Monoclinic NbMoAs3 from first principles

NbMoAs3 was built from Mo2As3 (C2/m) by replacing 50% of the Mo by Nb in an ordered pattern.

Our DFT code relaxed the cell in r2SCAN, with our DFT code's soft PAW datasets, plane waves to 500 eV, Gaussian smearing of 0.1 eV. That geometry also served for the hybrid HSE06 (our DFT code). A copy was also relaxed with PBEsol (our DFT code) and the machine-learned potential PET-OMAD-S.

Computing times, on virtual CPUs of a shared AMD EPYC server
Method | k-points | One run
r2SCAN (our DFT code) | 10×10×10 | 3 min on 4 CPUs
r2SCAN (GPAW) | 10×10×10 | not given
PBEsol (our DFT code) | 10×10×10 | 3.1 min on 2 CPUs
MS-PBEl (VASP) | 10×10×10 | not given
r2SCAN (our DFT code, second run) | 10×10×10 | 4.1 min on 2 CPUs
HSE06 (our DFT code) | 10×10×10 | 6.2 min on 16 CPUs
PET-OMAD-S | n/a | under 1 s on 1 CPU
One run is the wall time to compute the 10-atom cell from scratch, at fixed geometry with those k-points, plus any analysis of its bands, orbitals and charges, which differs between methods.

HSE06 tends to make a metal's bands too wide and its moments too large, so a GGA is often nearer to measurement. The density of states is a broadened average over interpolated bands, and can be 20% or more from the value at the Fermi level itself.

The crystal is monoclinic, Cm (No. 8), with a = 13.496 Å, b = 3.349 Å, c = 9.806 Å, β = 124.6°. Its sites are As 2a (0.9104, 0, 0.194), 2a (0.0869, 0, 0.812), 2a (0.6287, 0, 0.546), 2a (0.3736, 0, 0.457), 2a (0.6025, 0, 0.123), 2a (0.3975, 0, 0.866); Mo 2a (0.8526, 0, 0.635), 2a (0.2487, 0, 0.130); Nb 2a (0.1481, 0, 0.363), 2a (0.7509, 0, 0.874).

At 0 K, PET-OMAD-S finds no imaginary vibration in a supercell of 80 atoms. Its r2SCAN energy of mixing from Mo2As3 and Nb2As3 in the C2/m structure is +4 meV/atom.

Property | r2SCAN | HSE06 | PBEsol | PET-OMAD-S
Formation energy (eV/atom) | −0.411 | n/a | −0.397 | −0.372
Volume per atom (Å³) | 18.24 | n/a | 17.58 | 17.67
Bulk modulus (GPa) | n/a | n/a | n/a | 112
Density of states within 0.4 eV of E_F (states/eV per atom) | 0.44 | 0.34 | 0.45 | n/a

It has no band gap in r2SCAN, and the states at the Fermi level are mainly Mo d and Nb d. It has none in HSE06 either.